Crystal record: Co2Ni2GePb (P4mm)

This crystal was built from Pd2Ni2GeSi (P4mm) by replacing Pd by Co, then replacing Si by Pb.

How was it computed?
Structure relaxed by PBEsol in our DFT code. Also run on that structure: LDA (VASP). Relaxed separately: the machine-learned potential MACE-MPA-0 and r2SCAN (our DFT code).

Computing times, on virtual CPUs of a shared Intel Xeon server
Method | k-points | One run
PBEsol (our DFT code) | 12×12×7 | 1.8 min on 2 CPUs
LDA (VASP) | 12×12×7 | not given
r2SCAN (our DFT code) | 12×12×7 | 2.3 min on 2 CPUs
MACE-MPA-0 | n/a | under 1 s on 1 CPU
PBEsol+DMFT (w2dynamics) | 14×14×8 | not given
One run is the wall time to compute the 6-atom cell from scratch, at fixed geometry with those k-points, plus any analysis of its bands, orbitals and charges, which differs between methods. DMFT's k-points and times are for primitive cells, which can have fewer atoms, and one run covers its bands and all the iterations of its loop.

A machine-learned potential finds that this structure, once disturbed, distorts and gains at least 41 meV per atom. The density of states is a broadened average over interpolated bands, and can be 20% or more from the value at the Fermi level itself. Bulk Co2Ni2GePb was computed with parallel spins. At its relaxed geometry under PBEsol, the lower of two antiparallel starts ends within 15 meV per magnetic atom, so the true order is left open.

Where are the atoms?
Tetragonal, P4mm (No. 99), with a = 3.543 Å, c = 6.433 Å
Pb 1b (1/2, 1/2, 0.265)
Ni 2c (0, 1/2, 0.961)
Ge 1a (0, 0, 0.720)
Co 1a (0, 0, 0.371), 1b (1/2, 1/2, 0.670)

What does the calculation predict?
Property | PBEsol | MACE-MPA-0 | r2SCAN | LDA
Formation energy (eV/atom) | 0.163 | 0.182 | 0.259 | n/a
Spin moment per atom (μB) | 0.22 | n/a | 0.26 | 0.18
Volume per atom (Å³) | 13.46 | 14.19 | 13.85 | n/a
Density of states at E_F (states/eV per atom) | 1.12 | n/a | 0.61 | 1.23
Highest phonon at Γ (cm⁻¹) | 308 | 251 | 297 | n/a

It has no band gap in PBEsol, and the states at the Fermi level are mainly Co d and Ni d. The hybrid HSE06 in our DFT code has no result, as its electronic state failed the program's own checks. Dynamical mean-field theory (PBEsol+DMFT in w2dynamics; U = 7.3 eV and J = 0.88 eV on Co d; U = 8.5 eV and J = 0.93 eV on Ni d) describes the paramagnet at 600 K. Such results depend on U and J. The paramagnet is a Fermi liquid. It has a mass enhancement of 1.8 and no large unscreened d moment.

What is known of its stability?
At 0 K, PBEsol finds it unstable against strain. In PBEsol it is unstable against its elements.